Relaxed structures: Au4In3Sn3

In Au4In3Sn3, one Au atom in 12 (site 1 of 4) was replaced by Cu or Ag. All runs used one cell of 30 atoms, in which the atoms and the lattice relaxed.

Au4In3Sn3 (P3m1), relaxed in PBEsol:
{"group": "P3m1", "cell": {"a": 4.504, "c": 13.212}, "sites": [["Au", "1a", 0, 0, 0.7857], ["Au", "1a", 0, 0, 0.9987], ["Au", "1c", "2/3", "1/3", 0.2875], ["Au", "1c", "2/3", "1/3", 0.499], ["In", "1a", 0, 0, 0.213], ["In", "1a", 0, 0, 0.5696], ["In", "1c", "2/3", "1/3", 0.074], ["Sn", "1b", "1/3", "2/3", 0.3916], ["Sn", "1b", "1/3", "2/3", 0.8988], ["Sn", "1c", "2/3", "1/3", 0.7125]]}

Au4In3Sn3 (P3m1), relaxed in HSEsol:
{"group": "P3m1", "cell": {"a": 4.48, "c": 13.134}, "sites": [["Au", "1a", 0, 0, 0.0019], ["Au", "1a", 0, 0, 0.2145], ["Au", "1c", "2/3", "1/3", 0.5014], ["Au", "1c", "2/3", "1/3", 0.7126], ["In", "1a", 0, 0, 0.4299], ["In", "1a", 0, 0, 0.7879], ["In", "1c", "2/3", "1/3", 0.9255], ["Sn", "1b", "1/3", "2/3", 0.0991], ["Sn", "1b", "1/3", "2/3", 0.6083], ["Sn", "1c", "2/3", "1/3", 0.2885]]}

Au4In3Sn3 (P3m1), relaxed in HSE06:
{"group": "P3m1", "cell": {"a": 4.537, "c": 13.289}, "sites": [["Au", "1a", 0, 0, 0.7853], ["Au", "1a", 0, 0, 0.9983], ["Au", "1c", "2/3", "1/3", 0.2874], ["Au", "1c", "2/3", "1/3", 0.499], ["In", "1a", 0, 0, 0.2127], ["In", "1a", 0, 0, 0.5698], ["In", "1c", "2/3", "1/3", 0.0739], ["Sn", "1b", "1/3", "2/3", 0.392], ["Sn", "1b", "1/3", "2/3", 0.9001], ["Sn", "1c", "2/3", "1/3", 0.7119]]}

Cu substituting for Au (site 1 of 4) in Au4In3Sn3 (P3m1), 1 in 12, relaxed in r2SCAN:
{"group": "P31m", "cell": {"a": 7.816, "c": 13.23}, "sites": [["Au", "1a", 0, 0, 0.2065], ["Au", "2b", "1/3", "2/3", 0.0003], ["Au", "2b", "1/3", "2/3", 0.2142], ["Au", "3c", 0, 0.3318, 0.501], ["Au", "3c", 0, 0.332, 0.7147], ["Cu", "1a", 0, 0, 0.0052], ["In", "1a", 0, 0, 0.4268], ["In", "1a", 0, 0, 0.7947], ["In", "2b", "1/3", "2/3", 0.4304], ["In", "2b", "1/3", "2/3", 0.7889], ["In", "3c", 0, 0.3205, 0.9298], ["Sn", "3c", 0, 0.3326, 0.2863], ["Sn", "3c", 0, 0.6661, 0.6096], ["Sn", "3c", 0, 0.6741, 0.0945]]}

Cu substituting for Au (site 1 of 4) in Au4In3Sn3 (P3m1), 1 in 12, relaxed in PBEsol:
{"group": "P31m", "cell": {"a": 7.769, "c": 13.151}, "sites": [["Au", "1a", 0, 0, 0.206], ["Au", "2b", "1/3", "2/3", 0.0008], ["Au", "2b", "1/3", "2/3", 0.2134], ["Au", "3c", 0, 0.3321, 0.5014], ["Au", "3c", 0, 0.3321, 0.7141], ["Cu", "1a", 0, 0, 0.0054], ["In", "1a", 0, 0, 0.4267], ["In", "1a", 0, 0, 0.7947], ["In", "2b", "1/3", "2/3", 0.43], ["In", "2b", "1/3", "2/3", 0.789], ["In", "3c", 0, 0.3206, 0.9296], ["Sn", "3c", 0, 0.3325, 0.286], ["Sn", "3c", 0, 0.6667, 0.6095], ["Sn", "3c", 0, 0.6731, 0.0961]]}

Cu substituting for Au (site 1 of 4) in Au4In3Sn3 (P3m1), 1 in 12, relaxed in HSE06:
{"group": "P31m", "cell": {"a": 7.83, "c": 13.234}, "sites": [["Au", "1a", 0, 0, 0.2067], ["Au", "2b", "1/3", "2/3", 0.0012], ["Au", "2b", "1/3", "2/3", 0.2141], ["Au", "3c", 0, 0.3319, 0.5011], ["Au", "3c", 0, 0.3322, 0.7137], ["Cu", "1a", 0, 0, 0.0056], ["In", "1a", 0, 0, 0.4266], ["In", "1a", 0, 0, 0.7941], ["In", "2b", "1/3", "2/3", 0.4299], ["In", "2b", "1/3", "2/3", 0.789], ["In", "3c", 0, 0.3217, 0.9292], ["Sn", "3c", 0, 0.3325, 0.2864], ["Sn", "3c", 0, 0.6662, 0.6092], ["Sn", "3c", 0, 0.6728, 0.0961]]}

Ag substituting for Au (site 1 of 4) in Au4In3Sn3 (P3m1), 1 in 12, relaxed in r2SCAN:
{"group": "P31m", "cell": {"a": 7.845, "c": 13.322}, "sites": [["Ag", "1a", 0, 0, 0.0038], ["Au", "1a", 0, 0, 0.2137], ["Au", "2b", "1/3", "2/3", 0.2145], ["Au", "2b", "1/3", "2/3", 0.9999], ["Au", "3c", 0, 0.3333, 0.7124], ["Au", "3c", 0, 0.3334, 0.5002], ["In", "1a", 0, 0, 0.4302], ["In", "1a", 0, 0, 0.7884], ["In", "2b", "1/3", "2/3", 0.4301], ["In", "2b", "1/3", "2/3", 0.7863], ["In", "3c", 0, 0.3324, 0.9254], ["Sn", "3c", 0, 0.3328, 0.2874], ["Sn", "3c", 0, 0.6639, 0.1028], ["Sn", "3c", 0, 0.6672, 0.6089]]}

Ag substituting for Au (site 1 of 4) in Au4In3Sn3 (P3m1), 1 in 12, relaxed in PBEsol:
{"group": "P31m", "cell": {"a": 7.8, "c": 13.221}, "sites": [["Ag", "1a", 0, 0, 0.0037], ["Au", "1a", 0, 0, 0.2131], ["Au", "2b", "1/3", "2/3", 0.0008], ["Au", "2b", "1/3", "2/3", 0.214], ["Au", "3c", 0, 0.3333, 0.5006], ["Au", "3c", 0, 0.3334, 0.712], ["In", "1a", 0, 0, 0.4301], ["In", "1a", 0, 0, 0.7883], ["In", "2b", "1/3", "2/3", 0.4301], ["In", "2b", "1/3", "2/3", 0.7867], ["In", "3c", 0, 0.3323, 0.9256], ["Sn", "3c", 0, 0.3329, 0.287], ["Sn", "3c", 0, 0.6649, 0.1029], ["Sn", "3c", 0, 0.6671, 0.6087]]}

Ag substituting for Au (site 1 of 4) in Au4In3Sn3 (P3m1), 1 in 12, relaxed in HSEsol:
{"group": "P31m", "cell": {"a": 7.759, "c": 13.158}, "sites": [["Ag", "1a", 0, 0, 0.004], ["Au", "1a", 0, 0, 0.2132], ["Au", "2b", "1/3", "2/3", 0.0012], ["Au", "2b", "1/3", "2/3", 0.2141], ["Au", "3c", 0, 0.3332, 0.7117], ["Au", "3c", 0, 0.3333, 0.5009], ["In", "1a", 0, 0, 0.4295], ["In", "1a", 0, 0, 0.789], ["In", "2b", "1/3", "2/3", 0.4295], ["In", "2b", "1/3", "2/3", 0.7874], ["In", "3c", 0, 0.3326, 0.9249], ["Sn", "3c", 0, 0.3329, 0.2879], ["Sn", "3c", 0, 0.6645, 0.1021], ["Sn", "3c", 0, 0.667, 0.6086]]}

Ag substituting for Au (site 1 of 4) in Au4In3Sn3 (P3m1), 1 in 12, relaxed in HSE06:
{"group": "P31m", "cell": {"a": 7.86, "c": 13.312}, "sites": [["Ag", "1a", 0, 0, 0.0042], ["Au", "1a", 0, 0, 0.2136], ["Au", "2b", "1/3", "2/3", 0.001], ["Au", "2b", "1/3", "2/3", 0.2144], ["Au", "3c", 0, 0.3334, 0.7115], ["Au", "3c", 0, 0.3335, 0.5003], ["In", "1a", 0, 0, 0.4299], ["In", "1a", 0, 0, 0.7879], ["In", "2b", "1/3", "2/3", 0.4298], ["In", "2b", "1/3", "2/3", 0.7864], ["In", "3c", 0, 0.3333, 0.9251], ["Sn", "3c", 0, 0.3328, 0.2873], ["Sn", "3c", 0, 0.6638, 0.1038], ["Sn", "3c", 0, 0.6674, 0.6086]]}
